Tetragonal Ba2SrCaTe4 from first principles

Ba2SrCaTe4 was built from BaSrTe2 (P4/mmm) by replacing 50% of the Sr by Ca in an ordered pattern.

How was it computed?
We optimised the atoms and lattice with plane-wave r2SCAN in our DFT code, keeping the symmetry. We then ran the hybrid HSE06 (VASP) on the result. For comparison we relaxed it with PBEsol (our DFT code) and the machine-learned potential PET-OMat-S+D3(BJ).

Computing times, on virtual CPUs of a shared AMD EPYC server
Method | k-points | One run
r2SCAN (our DFT code) | 4×4×4 | 40 s on 1 CPU
PBEsol (our DFT code) | 4×4×4 | 24 s on 1 CPU
r2SCAN+D3(BJ) (our DFT code) | 4×4×4 | 27 s on 1 CPU
MS-B86bl (VASP) | 4×4×4 | not given
HSE06 (VASP) | 2×2×2 | not given
DD-r2SCANH (VASP) | 2×2×2 | not given
PET-OMat-S+D3(BJ) | n/a | under 1 s on 1 CPU
One run is the wall time to compute the 8-atom cell from scratch, at fixed geometry with those k-points, plus any analysis of its bands, orbitals and charges, which differs between methods. One run of DD-r2SCANH (VASP) leaves out the run for its permittivity.

Spin-orbit coupling is left out of the properties listed below, though the crystal holds Te.

What does the calculation predict?
Band gap (eV): r2SCAN gives 2.02, HSE06 gives 2.36, PBEsol gives 1.45
Formation energy (eV/atom): r2SCAN gives −1.998, PBEsol gives −1.697, PET-OMat-S+D3(BJ) gives −1.701
Volume per atom (Å³): r2SCAN gives 39.95, PBEsol gives 38.09, PET-OMat-S+D3(BJ) gives 38.68
Mean static permittivity: r2SCAN gives 15.0, PBEsol gives 15.7
Bulk modulus (GPa): PBEsol gives 35, PET-OMat-S+D3(BJ) gives 34
Harmonic-mean hole mass (m_e): r2SCAN gives 0.40, PBEsol gives 0.34

In r2SCAN the gap is direct in this ordered cell; the valence edge is mainly Te p.

What is known of its stability?
At 0 K, r2SCAN finds no imaginary vibration at the zone centre.

Where are the atoms?
Tetragonal, I4/mmm (No. 139), with a = 6.841 Å, c = 13.658 Å
Ca 2b (0, 0, 1/2)
Sr 2a (0, 0, 0)
Te 4c (0, 1/2, 0), 4e (0, 0, 0.2580)
Ba 4d (0, 1/2, 1/4)

Ba has 6 Te at 3.41 to 3.42 Å; Sr has 6 Te at 3.42 to 3.52 Å; Ca has 6 Te at 3.30 to 3.42 Å.